Relaxed structures: In2GaPAs2

In In2GaPAs2, every P atom was replaced by N or Sb. Each began in the structure of In2GaPAs2, and the atoms and the lattice relaxed within its symmetry.

In2GaSbAs2 (Imm2), relaxed in PBEsol (VASP):
{"group": "Imm2", "cell": {"a": 4.312, "b": 12.867, "c": 6.114}, "sites": [["As", "4d", 0, 0.3392, 0.0107], ["Ga", "2b", 0, 0.5, 0.2282], ["In", "4d", 0, 0.1722, 0.2615], ["Sb", "2a", 0, 0, 0.9775]]}
